Relaxed structures: MgZn7S5Te3

In MgZn7S5Te3, one Zn atom in 14 (site 4 of 7) was replaced by Al or Hg. All runs used one cell of 32 atoms, in which the atoms and the lattice relaxed.

MgZn7S5Te3 (Cm), relaxed in r2SCAN+SOC (our DFT code):
{"group": "Cm", "cell": {"a": 27.27, "b": 4.04, "c": 6.962, "beta": 104.67}, "sites": [["Mg", "2a", 0.1277, 0.5, 0.2655], ["S", "2a", 0.0901, 0, 0.0884], ["S", "2a", 0.2213, 0.5, 0.392], ["S", "2a", 0.3478, 0.5, 0.8408], ["S", "2a", 0.4668, 0.5, 0.2927], ["S", "2a", 0.47, 0, 0.8148], ["Te", "2a", 0.0866, 0.5, 0.5846], ["Te", "2a", 0.2195, 0, 0.8861], ["Te", "2a", 0.3468, 0, 0.3535], ["Zn", "2a", 0.1197, 0, 0.8048], ["Zn", "2a", 0.2487, 0, 0.2723], ["Zn", "2a", 0.2578, 0.5, 0.7385], ["Zn", "2a", 0.3783, 0.5, 0.1847], ["Zn", "2a", 0.3813, 0, 0.7404], ["Zn", "2a", 0.4882, 0, 0.4888], ["Zn", "2a", 0.4997, 0.5, 0.0021]]}

MgZn7S5Te3 (started in Cm), relaxed in HSE06 (our DFT code):
32
Lattice="-1.788 4.0585 6.7683 1.7879 4.059 -6.7686 -13.6985 -2.0291 -0.017" pbc="T T T"
Zn 1.779 4.059 -6.752
Zn -1.879 4.059 -5.522
Zn -5.589 2.03 -4.939
S 0.358 4.058 -4.788
Te -3.044 2.03 -4.383
S -6.559 4.06 -4.131
Zn 0.591 2.029 -3.461
Te -10.581 4.059 -2.825
Zn -2.786 2.029 -1.765
Zn -6.174 4.059 -1.783
Zn -2.786 6.088 -1.765
Zn -10.072 2.03 -1.331
S -0.485 2.029 -1.256
S -0.485 6.088 -1.256
S -3.885 4.059 -1.084
Te -7.481 2.03 -0.783
Te -7.481 6.089 -0.783
Zn -0.009 4.058 0.016
S -11.38 2.03 0.595
S -11.38 6.088 0.595
Zn -3.667 4.059 1.247
Mg -10.681 0 1.793
Zn -7.377 2.03 1.829
Mg -10.681 4.059 1.793
S -1.43 4.058 1.98
Te -4.832 2.029 2.386
S -8.347 4.059 2.637
Zn -1.197 2.029 3.308
Te -12.369 4.059 3.944
Zn -7.962 4.059 4.986
Zn -11.86 2.03 5.437
S -5.673 4.059 5.684

MgZn7S5Te3 (started in Cm), relaxed in LDA (CP2K):
32
Lattice="-1.745 3.981 6.6333 1.7444 3.9822 -6.6342 -13.4563 -1.9898 -0.04" pbc="T T T"
Zn -1.848 3.98 -5.43
Zn -5.484 1.99 -4.838
S 0.342 3.981 -4.701
Te -2.985 1.99 -4.303
S -6.409 3.981 -4.038
Zn 0.551 1.99 -3.402
Te -10.424 0.002 -2.784
Te -10.424 3.984 -2.785
Zn -2.743 1.99 -1.73
Zn -6.053 3.981 -1.743
Zn -2.743 5.971 -1.731
Zn -9.891 1.993 -1.323
S -0.485 1.991 -1.236
S -0.486 5.972 -1.236
S -3.817 3.98 -1.077
Te -7.353 1.99 -0.771
Te -7.353 5.972 -0.772
Zn -0.021 0 0.004
Zn -0.021 3.982 0.003
S -11.209 1.997 0.534
S -11.21 5.979 0.534
Zn -3.593 3.98 1.204
Mg -10.481 0.008 1.746
Mg -10.481 3.989 1.745
Zn -7.229 1.989 1.796
S -1.403 3.981 1.933
Te -4.73 1.989 2.33
S -8.154 3.98 2.596
Zn -1.193 1.99 3.232
Zn -7.798 3.98 4.891
Zn -11.636 1.993 5.311
S -5.561 3.98 5.557

Al substituting for Zn (site 4 of 7) in MgZn7S5Te3 (Cm), 1 in 14, relaxed in r2SCAN (our DFT code):
32
Lattice="-1.792 4.0648 6.7553 1.7938 4.0682 -6.7568 -13.6095 -2.0365 0.0171" pbc="T T T"
Al -1.824 4.063 -5.495
Zn -5.564 2.047 -4.92
S 0.336 4.067 -4.799
Te -2.99 2.024 -4.35
S -6.491 4.066 -4.11
Te -10.51 4.057 -2.812
Zn -6.151 4.071 -1.775
Zn -2.756 2.07 -1.682
Zn -2.758 6.057 -1.682
Zn -10.013 2.032 -1.314
S -0.466 2.038 -1.243
S -0.47 6.094 -1.242
S -3.871 4.064 -1.075
S -3.843 -0.002 -1.015
Te -7.43 2.042 -0.759
Te -7.442 6.096 -0.764
Zn -13.604 2.033 0.039
S -11.298 2.035 0.611
S -11.319 6.094 0.6
Zn -3.602 4.061 1.22
Mg -10.615 -0.006 1.788
Zn -7.354 2.017 1.842
Mg -10.587 4.068 1.793
S -1.412 4.067 1.966
Te -4.781 2.036 2.407
S -8.245 4.065 2.652
Zn -1.226 2.072 3.315
Zn -1.218 6.058 3.313
Te -12.295 4.073 3.94
Zn -7.973 4.064 4.993
Zn -11.822 2.032 5.428
Zn -1.8 4.062 6.724

Al substituting for Zn (site 4 of 7) in MgZn7S5Te3 (Cm), 1 in 14, relaxed in PBEsol (our DFT code):
32
Lattice="-1.7731 4.037 6.7078 1.7744 4.0398 -6.7092 -13.5271 -2.0215 0.0002" pbc="T T T"
Al -1.822 4.033 -5.459
Zn -5.54 2.033 -4.885
S 0.344 4.037 -4.76
Te -2.983 1.998 -4.318
S -6.443 4.038 -4.072
Te -10.45 4.03 -2.821
Zn -6.118 4.044 -1.754
Zn -2.74 2.055 -1.674
Zn -2.743 6.016 -1.673
Zn -9.96 2.02 -1.325
S -0.462 2.025 -1.238
S -0.467 6.05 -1.239
S -3.853 4.036 -1.075
Te -7.399 2.029 -0.752
Te -7.413 6.052 -0.759
Zn -13.526 2.019 0.02
S -11.242 2.023 0.583
S -11.265 6.051 0.572
Zn -3.572 4.034 1.206
Mg -10.527 -0.006 1.744
Zn -7.307 2.004 1.831
Mg -10.499 4.042 1.754
S -1.395 4.039 1.956
Te -4.752 2.032 2.391
S -8.178 4.038 2.645
Zn -1.217 2.054 3.286
Zn -1.21 6.022 3.284
Te -12.217 4.047 3.885
Zn -7.918 4.036 4.971
Zn -11.752 2.019 5.369
S -5.6 4.035 5.677
Zn -1.788 4.032 6.673

Al substituting for Zn (site 4 of 7) in MgZn7S5Te3 (Cm), 1 in 14, relaxed in r2SCAN+SOC (our DFT code):
32
Lattice="-1.7977 4.0764 6.7386 1.8006 4.0817 -6.741 -13.6104 -2.0443 0.0297" pbc="T T T"
Al -1.823 4.075 -5.479
Zn -5.56 2.054 -4.906
S 0.335 4.08 -4.784
Te -2.985 2.033 -4.336
S -6.483 4.079 -4.103
Te -10.515 4.067 -2.792
Zn -6.145 4.083 -1.769
Zn -2.75 2.079 -1.662
Zn -2.752 6.074 -1.662
Zn -10.015 2.036 -1.302
S -0.457 2.045 -1.236
S -0.461 6.113 -1.235
S -3.868 4.077 -1.073
Te -7.423 2.047 -0.764
Te -7.434 6.115 -0.771
Zn -13.605 2.038 0.055
S -11.296 2.039 0.626
S -11.316 6.111 0.615
Zn -3.615 4.074 1.225
Mg -10.621 -0.008 1.799
Zn -7.355 2.022 1.841
Mg -10.591 4.078 1.803
S -1.421 4.08 1.964
Te -4.781 2.039 2.404
S -8.243 4.077 2.644
Zn -1.239 2.08 3.302
Zn -1.228 6.078 3.297
Te -12.305 4.082 3.944
Zn -7.97 4.075 4.983
Zn -11.83 2.034 5.423
S -5.638 4.075 5.724
Zn -1.805 4.073 6.71

Al substituting for Zn (site 4 of 7) in MgZn7S5Te3 (Cm), 1 in 14, relaxed in HSE06 (our DFT code):
32
Lattice="-1.8131 4.1004 6.7842 1.8125 4.0963 -6.7819 -13.7005 -2.0482 0.032" pbc="T T T"
Al -1.84 4.102 -5.5
Zn -5.615 2.062 -4.939
S 0.319 4.096 -4.808
Te -3.015 2.05 -4.378
S -6.544 4.096 -4.124
Te -10.592 4.087 -2.798
Zn -6.187 4.101 -1.778
Zn -2.74 2.091 -1.699
Zn -2.748 6.107 -1.703
Zn -10.079 2.048 -1.303
S -0.451 2.055 -1.246
S -0.461 6.141 -1.243
S -3.885 4.098 -1.083
S -3.856 0 -1.006
Te -7.467 2.055 -0.769
Te -7.481 6.14 -0.772
Zn -13.686 2.052 0.06
S -11.358 2.053 0.645
S -11.383 6.144 0.638
Zn -3.628 4.103 1.237
Mg -10.705 -0.004 1.829
Zn -7.426 2.036 1.848
Mg -10.677 4.103 1.834
S -1.428 4.101 1.987
Te -4.826 2.055 2.405
S -8.319 4.101 2.665
Zn -1.258 2.085 3.324
Zn -1.243 6.113 3.325
Te -12.39 4.107 3.984
Zn -8.029 4.096 5.018
Zn -11.911 2.047 5.468
Zn -1.816 4.097 6.759

Al substituting for Zn (site 4 of 7) in MgZn7S5Te3 (Cm), 1 in 14, relaxed in LDA (CP2K):
32
Lattice="-1.7659 4.0177 6.6402 1.7661 4.019 -6.6409 -13.4314 -2.0094 0.0096" pbc="T T T"
Al -1.809 4.015 -5.405
Zn -5.484 2.023 -4.834
S 0.339 4.016 -4.714
Te -2.949 1.995 -4.272
S -6.37 4.019 -4.031
Te -10.4 4.012 -2.772
Zn -6.06 4.022 -1.737
Zn -2.721 2.045 -1.64
Zn -2.723 5.991 -1.639
Zn -9.883 2.013 -1.303
S -0.457 2.015 -1.223
S -0.46 6.022 -1.224
S -3.824 4.018 -1.07
Te -7.333 2.016 -0.757
Te -7.348 6.02 -0.762
Zn -0.005 4.021 0.012
S -11.171 2.019 0.576
S -11.191 6.021 0.577
Zn -3.559 4.017 1.192
Mg -10.465 0.005 1.76
Zn -7.243 1.995 1.812
Mg -10.441 4.018 1.786
S -1.397 4.019 1.929
Te -4.71 2.02 2.368
S -8.095 4.017 2.619
Zn -1.236 2.044 3.239
Zn -1.232 5.994 3.237
Te -12.163 4.024 3.876
Zn -7.85 4.014 4.919
Zn -11.671 2.005 5.332
S -5.563 4.017 5.614
Zn -1.781 4.015 6.607

Hg substituting for Zn (site 4 of 7) in MgZn7S5Te3 (Cm), 1 in 14, relaxed in r2SCAN (our DFT code):
32
Lattice="-1.7751 4.0604 6.7883 1.775 4.0605 -6.7884 -13.6718 -2.03 -0.0362" pbc="T T T"
Zn -11.886 2.035 -6.796
Hg -1.959 4.06 -5.583
Zn -5.62 2.025 -4.963
S 0.489 4.061 -4.745
S -6.548 4.061 -4.141
Zn 0.619 2.025 -3.448
Te -10.539 4.073 -2.818
Zn -2.769 2.049 -1.767
Zn -6.157 4.056 -1.792
Zn -2.767 6.072 -1.768
Zn -10.049 2.031 -1.347
S -0.488 2.028 -1.251
S -0.484 6.094 -1.25
S -3.87 4.06 -1.077
Te -7.459 2.025 -0.795
Te -7.432 6.096 -0.787
Zn -0.017 4.057 0.016
S -11.372 2.02 0.565
S -11.344 6.102 0.565
Zn -3.63 4.06 1.243
Mg -10.66 0.002 1.787
Zn -7.398 2.036 1.818
Mg -10.707 4.059 1.761
S -1.417 4.06 1.997
Te -4.887 2.13 2.438
Te -4.884 5.99 2.44
S -8.386 4.06 2.601
Zn -1.153 2.035 3.339
Te -12.32 4.048 3.971
Zn -7.969 4.065 4.929
Zn -11.783 2.03 5.457
S -5.674 4.061 5.502

Hg substituting for Zn (site 4 of 7) in MgZn7S5Te3 (Cm), 1 in 14, relaxed in PBEsol (our DFT code):
32
Lattice="-1.7592 4.0321 6.7388 1.7591 4.0321 -6.7389 -13.5845 -2.0158 -0.0452" pbc="T T T"
Zn -11.821 2.021 -6.76
Hg -1.939 4.032 -5.547
Zn -5.585 2.01 -4.922
S 0.479 4.032 -4.71
S -6.494 4.032 -4.101
Zn 0.602 2.009 -3.424
Te -10.479 4.045 -2.814
Zn -2.752 2.036 -1.754
Zn -6.118 4.028 -1.771
Zn -2.751 6.029 -1.756
Zn -9.989 2.017 -1.349
S -0.485 2.013 -1.244
S -0.481 6.051 -1.242
S -3.848 4.031 -1.078
Te -7.421 2.01 -0.787
Te -7.392 6.054 -0.778
Zn -0.021 4.028 0.013
S -11.31 2.004 0.544
S -11.283 6.061 0.542
Zn -3.602 4.031 1.225
Mg -10.626 4.031 1.73
Mg -10.575 0.002 1.76
Zn -7.347 2.021 1.809
S -1.406 4.032 1.982
Te -4.85 2.117 2.417
Te -4.847 5.946 2.419
S -8.319 4.032 2.59
Zn -1.154 2.023 3.314
Te -12.243 4.02 3.926
Zn -7.913 4.037 4.9
Zn -11.705 2.016 5.406
S -5.634 4.033 5.457

Hg substituting for Zn (site 4 of 7) in MgZn7S5Te3 (Cm), 1 in 14, relaxed in r2SCAN+SOC (our DFT code):
32
Lattice="-1.7752 4.0591 6.7859 1.7751 4.0593 -6.7861 -13.6714 -2.0294 -0.0358" pbc="T T T"
Zn -11.887 2.034 -6.793
Hg -1.96 4.059 -5.578
Zn -5.619 2.024 -4.961
S 0.482 4.06 -4.746
S -6.548 4.06 -4.14
Zn 0.617 2.025 -3.448
Te -10.539 4.071 -2.819
Zn -2.768 2.048 -1.765
Zn -6.156 4.055 -1.792
Zn -2.767 6.071 -1.767
Zn -10.048 2.03 -1.346
S -0.488 2.027 -1.251
S -0.484 6.092 -1.25
S -3.869 4.059 -1.078
Te -7.459 2.024 -0.795
Te -7.433 6.094 -0.787
Zn -0.016 4.056 0.016
S -11.371 2.02 0.565
S -11.345 6.099 0.565
Zn -3.629 4.058 1.241
Mg -10.66 0.002 1.786
Zn -7.396 2.035 1.818
Mg -10.705 4.058 1.761
S -1.417 4.059 1.996
Te -4.885 2.127 2.435
Te -4.882 5.991 2.438
S -8.383 4.059 2.601
Zn -1.154 2.034 3.337
Te -12.32 4.047 3.969
Zn -7.966 4.063 4.929
Zn -11.785 2.029 5.455
S -5.672 4.06 5.508

Hg substituting for Zn (site 4 of 7) in MgZn7S5Te3 (Cm), 1 in 14, relaxed in HSE06 (our DFT code):
32
Lattice="-1.7887 4.0777 6.819 1.7885 4.0784 -6.8195 -13.7385 -2.0386 -0.0265" pbc="T T T"
Zn -11.937 2.043 -6.817
S -9.605 2.049 -6.233
Hg -1.977 4.078 -5.584
Zn -5.649 2.034 -4.987
S 0.481 4.078 -4.774
S -6.585 4.079 -4.163
Zn 0.626 2.036 -3.469
Te -10.586 4.09 -2.827
Zn -2.779 2.053 -1.775
Zn -6.191 4.075 -1.8
Zn -2.777 6.103 -1.777
Zn -10.097 2.04 -1.344
S -0.483 2.036 -1.261
S -0.479 6.119 -1.26
S -3.886 4.078 -1.087
Te -7.495 2.035 -0.797
Te -7.472 6.123 -0.79
Zn -0.011 4.074 0.015
S -11.417 2.03 0.586
Zn -3.646 4.077 1.245
Mg -10.717 0.002 1.808
Zn -7.439 2.046 1.826
Mg -10.76 4.077 1.786
S -1.421 4.077 2.004
Te -4.913 2.143 2.448
Te -4.911 6.013 2.45
S -8.431 4.078 2.617
Zn -1.16 2.041 3.35
Te -12.38 4.067 3.994
Zn -8.01 4.082 4.959
Zn -11.851 2.039 5.489
S -5.703 4.079 5.557

Hg substituting for Zn (site 4 of 7) in MgZn7S5Te3 (Cm), 1 in 14, relaxed in LDA (CP2K):
32
Lattice="-1.744 4.001 6.6903 1.744 4.0008 -6.6902 -13.4935 -2.0004 -0.0516" pbc="T T T"
Zn -11.746 2.004 -6.73
Hg -1.893 4.002 -5.541
Zn -5.544 1.996 -4.887
S 0.487 4.001 -4.677
S -6.438 4 -4.07
Te -10.436 -0.011 -2.773
Te -10.427 4.012 -2.784
Zn -6.068 3.996 -1.763
Zn -2.736 2.026 -1.746
Zn -2.735 5.977 -1.749
Zn -9.916 2.005 -1.327
S -0.486 1.998 -1.238
S -0.482 6.004 -1.237
S -3.822 4 -1.07
Te -7.367 1.996 -0.784
Te -7.332 6.007 -0.775
Zn -0.024 3.997 0.007
S -11.248 1.989 0.531
S -11.218 6.011 0.518
Zn -3.582 4 1.216
Mg -10.577 4.004 1.746
Mg -10.519 -0.006 1.765
Zn -7.293 2.005 1.795
S -1.398 4.001 1.963
Te -4.811 2.089 2.391
Te -4.805 5.913 2.394
S -8.248 4.001 2.568
Zn -1.157 2.013 3.285
Zn -1.161 5.989 3.287
Zn -7.855 4.007 4.858
Zn -11.609 1.996 5.37
S -5.591 4.003 5.39
